Computed properties of ScHfMo2Ga2 (Amm2)

The starting structure is that of HfMoAl (Amm2), with half of the Hf replaced by Sc and Al replaced by Ga in one ordered arrangement.

How was it computed?
The geometry is from PBEsol (GPAW, 500 eV cutoff) under symmetry constraints. Values from the machine-learned potential PET-OMAD-S follow a separate relaxation.

Computing times, on virtual CPUs of a shared server
Method | k-points | One run
PBEsol (GPAW) | 4×7×7 | 5.4 min on 8 CPUs
PET-OMAD-S | n/a | under 1 s on 1 CPU
One run is the wall time to compute the 12-atom cell from scratch, at fixed geometry with those k-points, plus any analysis of its bands, orbitals and charges, which differs between methods.

The density of states is a broadened average over interpolated bands, and can be 20% or more from the value at the Fermi level itself. The k-mesh alone can make changes of about 3% in the density of states, so its trend here is hardly resolved. A review of the runs doubts the density of states, as the average over energy may be far from the value at the Fermi level itself, and can even change the other way.

Where are the atoms?
The crystal is orthorhombic (Amm2). Its primitive cell in POSCAR format:
ScHfMo2Ga2
1.0
0 8.6576 0
2.6153 0 -4.5404
-2.6153 0 -4.5404
Sc Ga Mo Hf
2 4 4 2
Direct
0.6857 0.3312 0.3312
0.3143 0.3312 0.3312
0.7481 0.0035 0.0035
0.2519 0.0035 0.0035
0 0.1689 0.6546
0 0.6546 0.1689
0 0.1668 0.1668
0.5 0.8248 0.3493
0.5 0.3493 0.8248
0.5 0.8313 0.8313
0.8159 0.6674 0.6674
0.1841 0.6674 0.6674

What does the calculation predict?
Property | Method and value
Formation energy (eV/atom) | PBEsol gives −0.319, PET-OMAD-S gives −0.332
Volume per atom (Å³) | PBEsol gives 17.13, PET-OMAD-S gives 17.08
Bulk modulus (GPa) | PET-OMAD-S gives 137
Density of states within 0.4 eV of E_F (states/eV per atom) | PBEsol gives 0.72

It has no band gap in PBEsol.

What is known of its stability?
At 0 K, PET-OMAD-S finds no imaginary vibration in a supercell of 48 atoms.